Relaxed structures: Ti2V

In Ti2V, every V atom was replaced by Nb, Ta or W. Each began in the structure of Ti2V, and the atoms and the lattice relaxed within its symmetry.

Ti2V (Cmcm), relaxed in PBEsol (our DFT code):
{"group": "Cmcm", "cell": {"a": 8.056, "b": 5.102, "c": 4.484}, "sites": [["Ti", "8g", 0.1633, 0.1406, 0.25], ["V", "4c", 0, 0.375, 0.75]]}

Ti2V (Cmcm), relaxed in r2SCAN+SOC (our DFT code):
{"group": "Cmcm", "cell": {"a": 8.141, "b": 5.163, "c": 4.519}, "sites": [["Ti", "8g", 0.1627, 0.1422, 0.25], ["V", "4c", 0, 0.3746, 0.75]]}

Ti2V (Cmcm), relaxed in OFR2 (VASP):
{"group": "Cmcm", "cell": {"a": 8.122, "b": 5.114, "c": 4.514}, "sites": [["Ti", "8g", 0.163, 0.1439, 0.25], ["V", "4c", 0, 0.3731, 0.75]]}

Ti2V (Cmcm), relaxed in HSE06 (our DFT code):
{"group": "Cmcm", "cell": {"a": 8.097, "b": 5.152, "c": 4.522}, "sites": [["Ti", "8g", 0.1627, 0.1464, 0.25], ["V", "4c", 0, 0.3754, 0.75]]}

Ti2V (Cmcm), relaxed in HSEsol+SOC (our DFT code):
{"group": "Cmcm", "cell": {"a": 8.024, "b": 5.112, "c": 4.473}, "sites": [["Ti", "8g", 0.1626, 0.1449, 0.25], ["V", "4c", 0, 0.3763, 0.75]]}

Ti2Nb (Cmcm), unstable to distortion according to a learned potential, relaxed in PBEsol (our DFT code):
{"group": "Cmcm", "cell": {"a": 8.214, "b": 5.295, "c": 4.686}, "sites": [["Nb", "4c", 0, 0.3639, 0.75], ["Ti", "8g", 0.1676, 0.1329, 0.25]]}

Ti2Nb (Cmcm), unstable to distortion according to a learned potential, relaxed in r2SCAN+SOC (our DFT code):
{"group": "Cmcm", "cell": {"a": 8.383, "b": 5.347, "c": 4.704}, "sites": [["Nb", "4c", 0, 0.3643, 0.75], ["Ti", "8g", 0.1671, 0.1342, 0.25]]}

Ti2Nb (Cmcm), unstable to distortion according to a learned potential, relaxed in OFR2 (VASP):
{"group": "Cmcm", "cell": {"a": 8.34, "b": 5.296, "c": 4.697}, "sites": [["Nb", "4c", 0, 0.3633, 0.75], ["Ti", "8g", 0.1673, 0.1358, 0.25]]}

Ti2Nb (Cmcm), unstable to distortion according to a learned potential, relaxed in HSE06 (our DFT code):
{"group": "Cmcm", "cell": {"a": 8.397, "b": 5.335, "c": 4.683}, "sites": [["Nb", "4c", 0, 0.3635, 0.75], ["Ti", "8g", 0.1668, 0.1361, 0.25]]}

Ti2Nb (Cmcm), unstable to distortion according to a learned potential, relaxed in HSEsol+SOC (our DFT code):
{"group": "Cmcm", "cell": {"a": 8.32, "b": 5.296, "c": 4.639}, "sites": [["Nb", "4c", 0, 0.3635, 0.75], ["Ti", "8g", 0.1669, 0.1346, 0.25]]}

Ti2Ta (Cmcm), unstable to distortion according to a learned potential, relaxed in PBEsol (our DFT code):
{"group": "Cmcm", "cell": {"a": 8.33, "b": 5.238, "c": 4.693}, "sites": [["Ta", "4c", 0, 0.3627, 0.75], ["Ti", "8g", 0.1655, 0.1364, 0.25]]}

Ti2Ta (Cmcm), unstable to distortion according to a learned potential, relaxed in r2SCAN+SOC (our DFT code):
{"group": "Cmcm", "cell": {"a": 8.415, "b": 5.297, "c": 4.726}, "sites": [["Ta", "4c", 0, 0.363, 0.75], ["Ti", "8g", 0.165, 0.1374, 0.25]]}

Ti2Ta (Cmcm), unstable to distortion according to a learned potential, relaxed in OFR2 (VASP):
{"group": "Cmcm", "cell": {"a": 8.384, "b": 5.254, "c": 4.717}, "sites": [["Ta", "4c", 0, 0.3625, 0.75], ["Ti", "8g", 0.1655, 0.1384, 0.25]]}

Ti2Ta (Cmcm), unstable to distortion according to a learned potential, relaxed in HSE06 (our DFT code):
{"group": "Cmcm", "cell": {"a": 8.436, "b": 5.27, "c": 4.744}, "sites": [["Ta", "4c", 0, 0.3633, 0.75], ["Ti", "8g", 0.1651, 0.1399, 0.25]]}

Ti2Ta (Cmcm), unstable to distortion according to a learned potential, relaxed in HSEsol+SOC (our DFT code):
{"group": "Cmcm", "cell": {"a": 8.358, "b": 5.228, "c": 4.7}, "sites": [["Ta", "4c", 0, 0.3625, 0.75], ["Ti", "8g", 0.1652, 0.1385, 0.25]]}

Ti2W (Cmcm), unstable to distortion according to a learned potential, relaxed in r2SCAN (our DFT code):
{"group": "Cmcm", "cell": {"a": 7.836, "b": 5.347, "c": 4.716}, "sites": [["Ti", "8g", 0.1671, 0.1296, 0.25], ["W", "4c", 0, 0.3713, 0.75]]}

Ti2W (Cmcm), unstable to distortion according to a learned potential, relaxed in PBEsol (our DFT code):
{"group": "Cmcm", "cell": {"a": 7.727, "b": 5.302, "c": 4.698}, "sites": [["Ti", "8g", 0.1672, 0.1304, 0.25], ["W", "4c", 0, 0.3697, 0.75]]}

Ti2W (Cmcm), unstable to distortion according to a learned potential, relaxed in r2SCAN+SOC (our DFT code):
{"group": "Cmcm", "cell": {"a": 7.847, "b": 5.338, "c": 4.718}, "sites": [["Ti", "8g", 0.1669, 0.1297, 0.25], ["W", "4c", 0, 0.3711, 0.75]]}

Ti2W (Cmcm), unstable to distortion according to a learned potential, relaxed in OFR2 (VASP):
{"group": "Cmcm", "cell": {"a": 7.813, "b": 5.307, "c": 4.705}, "sites": [["Ti", "8g", 0.1673, 0.1311, 0.25], ["W", "4c", 0, 0.3702, 0.75]]}

Ti2W (Cmcm), unstable to distortion according to a learned potential, relaxed in HSE06 (our DFT code):
{"group": "Cmcm", "cell": {"a": 7.814, "b": 5.341, "c": 4.724}, "sites": [["Ti", "8g", 0.1678, 0.13, 0.25], ["W", "4c", 0, 0.3708, 0.75]]}

Ti2W (Cmcm), unstable to distortion according to a learned potential, relaxed in HSEsol+SOC (our DFT code):
{"group": "Cmcm", "cell": {"a": 7.749, "b": 5.293, "c": 4.696}, "sites": [["Ti", "8g", 0.1675, 0.1295, 0.25], ["W", "4c", 0, 0.3704, 0.75]]}

Ti2Ta (Cmcm), held on the lattice of Ti2V, relaxed in r2SCAN (our DFT code):
{"group": "Cmcm", "cell": {"a": 8.143, "b": 5.162, "c": 4.521}, "sites": [["Ta", "4c", 0, 0.3618, 0.75], ["Ti", "8g", 0.166, 0.1315, 0.25]]}

Ti2Ta (Cmcm), held on the lattice of Ti2V, relaxed in PBEsol (our DFT code):
{"group": "Cmcm", "cell": {"a": 8.056, "b": 5.102, "c": 4.483}, "sites": [["Ta", "4c", 0, 0.3607, 0.75], ["Ti", "8g", 0.1664, 0.1311, 0.25]]}

Ti2Ta (Cmcm), held on the lattice of Ti2V, relaxed in r2SCAN+SOC (our DFT code):
{"group": "Cmcm", "cell": {"a": 8.141, "b": 5.163, "c": 4.519}, "sites": [["Ta", "4c", 0, 0.3613, 0.75], ["Ti", "8g", 0.1659, 0.1318, 0.25]]}

Ti2Ta (Cmcm), held on the lattice of Ti2V, relaxed in OFR2 (VASP):
{"group": "Cmcm", "cell": {"a": 8.121, "b": 5.114, "c": 4.514}, "sites": [["Ta", "4c", 0, 0.3602, 0.75], ["Ti", "8g", 0.1663, 0.1335, 0.25]]}

Ti2Ta (Cmcm), held on the lattice of Ti2V, relaxed in HSE06 (our DFT code):
{"group": "Cmcm", "cell": {"a": 8.101, "b": 5.151, "c": 4.521}, "sites": [["Ta", "4c", 0, 0.3609, 0.75], ["Ti", "8g", 0.1661, 0.1323, 0.25]]}

Ti2Ta (Cmcm), held on the lattice of Ti2V, relaxed in HSEsol+SOC (our DFT code):
{"group": "Cmcm", "cell": {"a": 8.026, "b": 5.113, "c": 4.474}, "sites": [["Ta", "4c", 0, 0.3603, 0.75], ["Ti", "8g", 0.1662, 0.1308, 0.25]]}
